Relaxed structures: ZnInGa3

In ZnInGa3, every Ga atom was replaced by Al, Ge or Cd. Each began in the structure of ZnInGa3, and the atoms and the lattice relaxed within its symmetry.

ZnInGa3 (Cm), relaxed in r2SCAN (our DFT code):
{"group": "Cm", "cell": {"a": 5.802, "b": 5.82, "c": 6.435, "beta": 116.69}, "sites": [["Ga", "2a", 0.2044, 0, 0.4285], ["Ga", "4b", 0.1042, 0.2527, 0.7199], ["In", "2a", 0.0955, 0.5, 0.2026], ["Zn", "2a", 0.498, 0.5, 0.0005]]}

ZnInGa3 (Cm), relaxed in OFR2 (VASP):
{"group": "Cm", "cell": {"a": 5.749, "b": 5.77, "c": 6.381, "beta": 116.7}, "sites": [["Ga", "2a", 0.2015, 0, 0.4279], ["Ga", "4b", 0.1045, 0.2542, 0.7199], ["In", "2a", 0.0954, 0.5, 0.2032], ["Zn", "2a", 0.0006, 0, 0.0003]]}

ZnInGa3 (Cm), relaxed in HSE06 (our DFT code):
{"group": "Cm", "cell": {"a": 5.839, "b": 5.905, "c": 6.489, "beta": 116.46}, "sites": [["Ga", "2a", 0.2036, 0, 0.4278], ["Ga", "4b", 0.103, 0.2531, 0.7175], ["In", "2a", 0.0989, 0.5, 0.2083], ["Zn", "2a", 0.4979, 0.5, 0.0002]]}

ZnInAl3 (Cm), relaxed in r2SCAN (our DFT code):
{"group": "Cm", "cell": {"a": 5.75, "b": 5.745, "c": 6.448, "beta": 115.29}, "sites": [["Al", "2a", 0.2104, 0, 0.4249], ["Al", "4b", 0.1059, 0.2501, 0.7242], ["In", "2a", 0.0929, 0.5, 0.1957], ["Zn", "2a", 0.4912, 0.5, 0.0022]]}

ZnInAl3 (Cm), relaxed in OFR2 (VASP):
{"group": "Cm", "cell": {"a": 5.726, "b": 5.722, "c": 6.427, "beta": 115.14}, "sites": [["Al", "2a", 0.2112, 0, 0.4245], ["Al", "4b", 0.1064, 0.2499, 0.725], ["In", "2a", 0.0922, 0.5, 0.1942], ["Zn", "2a", 0.4902, 0.5, 0.0027]]}

ZnInAl3 (Cm), relaxed in HSE06 (our DFT code):
{"group": "Cm", "cell": {"a": 5.789, "b": 5.824, "c": 6.459, "beta": 115.56}, "sites": [["Al", "2a", 0.2226, 0, 0.4264], ["Al", "4b", 0.1157, 0.2498, 0.7202], ["In", "2a", 0.1077, 0.5, 0.2026], ["Zn", "2a", 0.0032, 0, 0.0019]]}

ZnInGe3 (Cm), relaxed in r2SCAN (our DFT code):
{"group": "Cm", "cell": {"a": 6.359, "b": 6.365, "c": 6.037, "beta": 121.64}, "sites": [["Ge", "2a", 0.2804, 0.5, 0.5497], ["Ge", "4b", 0.3954, 0.2494, 0.2801], ["In", "2a", 0.4034, 0, 0.7917], ["Zn", "2a", 0.019, 0, 0.0272]]}

ZnInGe3 (Cm), relaxed in OFR2 (VASP):
{"group": "Cm", "cell": {"a": 6.314, "b": 6.317, "c": 5.993, "beta": 121.75}, "sites": [["Ge", "2a", 0.2813, 0.5, 0.5511], ["Ge", "4b", 0.3954, 0.2497, 0.2797], ["In", "2a", 0.4018, 0, 0.7902], ["Zn", "2a", 0.0196, 0, 0.0279]]}

ZnInCd3 (Cm), unstable to distortion according to a learned potential, relaxed in r2SCAN (our DFT code):
{"group": "Cm", "cell": {"a": 5.85, "b": 5.839, "c": 7.255, "beta": 112.85}, "sites": [["Cd", "2a", 0.2807, 0.5, 0.5885], ["Cd", "4b", 0.3755, 0.2503, 0.2642], ["In", "2a", 0.4143, 0, 0.8341], ["Zn", "2a", 0.4891, 0.5, 0.9777]]}

ZnInCd3 (Cm), unstable to distortion according to a learned potential, relaxed in OFR2 (VASP):
{"group": "Cm", "cell": {"a": 5.811, "b": 5.803, "c": 7.207, "beta": 113.1}, "sites": [["Cd", "2a", 0.2835, 0.5, 0.589], ["Cd", "4b", 0.3768, 0.2501, 0.2653], ["In", "2a", 0.4103, 0, 0.8301], ["Zn", "2a", 0.4877, 0.5, 0.9791]]}

ZnInCd3 (Cm), unstable to distortion according to a learned potential, relaxed in HSE06 (our DFT code):
{"group": "Cm", "cell": {"a": 5.99, "b": 5.891, "c": 7.211, "beta": 111.49}, "sites": [["Cd", "2a", 0.2219, 0, 0.4122], ["Cd", "4b", 0.1155, 0.2495, 0.7374], ["In", "2a", 0.0651, 0.5, 0.1609], ["Zn", "2a", 0.4883, 0.5, 0.0234]]}

ZnInCd3 (Cm), held on the lattice of ZnInGa3, relaxed in PBEsol (our DFT code):
{"group": "Cm", "cell": {"a": 5.765, "b": 5.769, "c": 6.413, "beta": 116.38}, "sites": [["Cd", "2a", 0.2048, 0, 0.4135], ["Cd", "4b", 0.1088, 0.249, 0.7301], ["In", "2a", 0.0932, 0.5, 0.1961], ["Zn", "2a", 0.4908, 0.5, 0.0015]]}

ZnInCd3 (Cm), held on the lattice of ZnInGa3, relaxed in r2SCAN (our DFT code):
{"group": "Cm", "cell": {"a": 5.8, "b": 5.821, "c": 6.435, "beta": 116.68}, "sites": [["Cd", "2a", 0.2024, 0, 0.414], ["Cd", "4b", 0.1096, 0.2498, 0.7312], ["In", "2a", 0.0912, 0.5, 0.1936], ["Zn", "2a", 0.4935, 0.5, 0.0014]]}

ZnInCd3 (Cm), held on the lattice of ZnInGa3, relaxed in OFR2 (VASP):
{"group": "Cm", "cell": {"a": 5.749, "b": 5.77, "c": 6.381, "beta": 116.69}, "sites": [["Cd", "2a", 0.203, 0, 0.4138], ["Cd", "4b", 0.1092, 0.2494, 0.7306], ["In", "2a", 0.0925, 0.5, 0.1956], ["Zn", "2a", 0.4925, 0.5, 0.0008]]}

ZnInCd3 (Cm), held on the lattice of ZnInGa3, relaxed in HSE06 (our DFT code):
{"group": "Cm", "cell": {"a": 5.851, "b": 5.893, "c": 6.489, "beta": 116.45}, "sites": [["Cd", "2a", 0.2057, 0, 0.4147], ["Cd", "4b", 0.109, 0.2487, 0.7309], ["In", "2a", 0.0923, 0.5, 0.1931], ["Zn", "2a", 0.4903, 0.5, 0.0017]]}
